Relaxed structures: Sr3HfTiO7

A uniaxial stress strained Sr3HfTiO7 along [100]. Positive strain is tensile. The atoms and the rest of the lattice relaxed, so that the only stress is the imposed one.

Sr3HfTiO7 (I4mm), -2.4% uniaxial strain along [100], relaxed in PBEsol (VASP):
{"group": "Imm2", "cell": {"a": 3.91, "b": 4.02, "c": 20.581}, "sites": [["Hf", "2a", 0, 0, 0.9017], ["O", "2a", 0, 0, 0.0042], ["O", "2a", 0, 0, 0.1931], ["O", "2a", 0, 0, 0.8007], ["O", "2b", 0, 0.5, 0.0971], ["O", "2b", 0, 0.5, 0.4074], ["O", "2b", 0, 0.5, 0.5977], ["O", "2b", 0, 0.5, 0.9011], ["Sr", "2a", 0, 0, 0.3111], ["Sr", "2a", 0, 0, 0.5048], ["Sr", "2a", 0, 0, 0.6823], ["Ti", "2a", 0, 0, 0.0988]]}

Sr3HfTiO7 (I4mm), -1.2% uniaxial strain along [100], relaxed in PBEsol (VASP):
{"group": "Imm2", "cell": {"a": 3.958, "b": 4.013, "c": 20.506}, "sites": [["Hf", "2b", 0, 0.5, 0.902], ["O", "2a", 0, 0, 0.0973], ["O", "2a", 0, 0, 0.4037], ["O", "2a", 0, 0, 0.5975], ["O", "2a", 0, 0, 0.9031], ["O", "2b", 0, 0.5, 0.0041], ["O", "2b", 0, 0.5, 0.1931], ["O", "2b", 0, 0.5, 0.8006], ["Sr", "2b", 0, 0.5, 0.3119], ["Sr", "2b", 0, 0.5, 0.5051], ["Sr", "2b", 0, 0.5, 0.6824], ["Ti", "2b", 0, 0.5, 0.0993]]}

Sr3HfTiO7 (I4mm), +1.2% uniaxial strain along [100], relaxed in PBEsol (VASP):
{"group": "Imm2", "cell": {"a": 3.999, "b": 4.054, "c": 20.384}, "sites": [["Hf", "2b", 0, 0.5, 0.0982], ["O", "2a", 0, 0, 0.0969], ["O", "2a", 0, 0, 0.4025], ["O", "2a", 0, 0, 0.5967], ["O", "2a", 0, 0, 0.9026], ["O", "2b", 0, 0.5, 0.1997], ["O", "2b", 0, 0.5, 0.8068], ["O", "2b", 0, 0.5, 0.9958], ["Sr", "2b", 0, 0.5, 0.3181], ["Sr", "2b", 0, 0.5, 0.4947], ["Sr", "2b", 0, 0.5, 0.6875], ["Ti", "2b", 0, 0.5, 0.9005]]}

Sr3HfTiO7 (I4mm), +2.4% uniaxial strain along [100], relaxed in PBEsol (VASP):
{"group": "Imm2", "cell": {"a": 3.992, "b": 4.102, "c": 20.326}, "sites": [["Hf", "2a", 0, 0, 0.0982], ["O", "2a", 0, 0, 0.1998], ["O", "2a", 0, 0, 0.8067], ["O", "2a", 0, 0, 0.9958], ["O", "2b", 0, 0.5, 0.097], ["O", "2b", 0, 0.5, 0.4023], ["O", "2b", 0, 0.5, 0.5968], ["O", "2b", 0, 0.5, 0.9027], ["Sr", "2a", 0, 0, 0.3183], ["Sr", "2a", 0, 0, 0.4947], ["Sr", "2a", 0, 0, 0.6872], ["Ti", "2a", 0, 0, 0.9004]]}

Sr3HfTiO7 (I4mm), +2.4% uniaxial strain along [100], other dimensions held, relaxed in PBEsol (VASP):
{"group": "Imm2", "cell": {"a": 4.006, "b": 4.102, "c": 20.445}, "sites": [["Hf", "2a", 0, 0, 0.0981], ["O", "2a", 0, 0, 0.1994], ["O", "2a", 0, 0, 0.8071], ["O", "2a", 0, 0, 0.9958], ["O", "2b", 0, 0.5, 0.0971], ["O", "2b", 0, 0.5, 0.4024], ["O", "2b", 0, 0.5, 0.5969], ["O", "2b", 0, 0.5, 0.9027], ["Sr", "2a", 0, 0, 0.3182], ["Sr", "2a", 0, 0, 0.4945], ["Sr", "2a", 0, 0, 0.6872], ["Ti", "2a", 0, 0, 0.9005]]}
